Computed properties of Sn2Se5 (C2/m)

Sn2Se5 was modelled from Sn2Te5 (C2/m) by replacing Te by Se.

How was it computed?
The geometry is from HSE06 (our DFT code, 420 eV cutoff) under symmetry constraints. Single-point runs followed with r2SCAN+SOC (our DFT code). Values from r2SCAN (our DFT code) follow a separate relaxation.

Computing times, on virtual CPUs of a shared Intel Xeon server
Method | k-points | One run
HSE06 (our DFT code) | 4×4×4 | 2.3 min on 2 CPUs
r2SCAN (our DFT code) | 7×7×7 | 2.5 min on 2 CPUs
r2SCAN+SOC (our DFT code) | 7×7×7 | 3.7 min on 4 CPUs
One run is the wall time to compute the 7-atom cell from scratch, at fixed geometry with those k-points, plus any analysis of its bands, orbitals and charges, which differs between methods. Semilocal runs correct the energies, forces and stresses of HSE06 (our DFT code) for a coarse k-mesh, and a single run's time leaves them out.

A machine-learned potential finds that this structure, once disturbed, distorts and gains at least 12 meV per atom. The HSE06 k-mesh is coarse, which can put its gap about 0.05 eV off.

What does the calculation predict?
Property | Method and value
Band gap (eV) | HSE06 gives 1.35, r2SCAN gives 0.90, r2SCAN+SOC gives 1.00
Formation energy (eV/atom) | HSE06 gives −0.118, r2SCAN gives −0.141
Volume per atom (Å³) | HSE06 gives 30.80, r2SCAN gives 30.34
Harmonic-mean electron mass (m_e) | r2SCAN gives 0.227

In HSE06 the gap is indirect. Local-orbital PBEsol in the program CP2K disagrees on the band gap, giving 0.26 eV. PBEsol in our DFT code disagrees on the band gap, giving 0.41 eV. The hybrid DD-r2SCANH+SOC in our DFT code has no result, as it needs a permittivity, and no sound one was reached.

What is known of its stability?
At 0 K, HSE06 finds it unstable, with imaginary vibration at the zone centre (down to 134i cm⁻¹), though PBEsol in our DFT code finds no imaginary vibration at the zone centre.

Where are the atoms?
{"space_group": "C2/m (No. 12)", "abc_angstrom": [13.834, 3.893, 9.183], "angles": [90, 119.3, 90], "sites": [["Sn", "4i", 0.624, 0, 0.3576], ["Se", "2a", 0, 0, 0], ["Se", "4i", 0.0979, 0, 0.5512], ["Se", "4i", 0.4203, 0, 0.1127]]}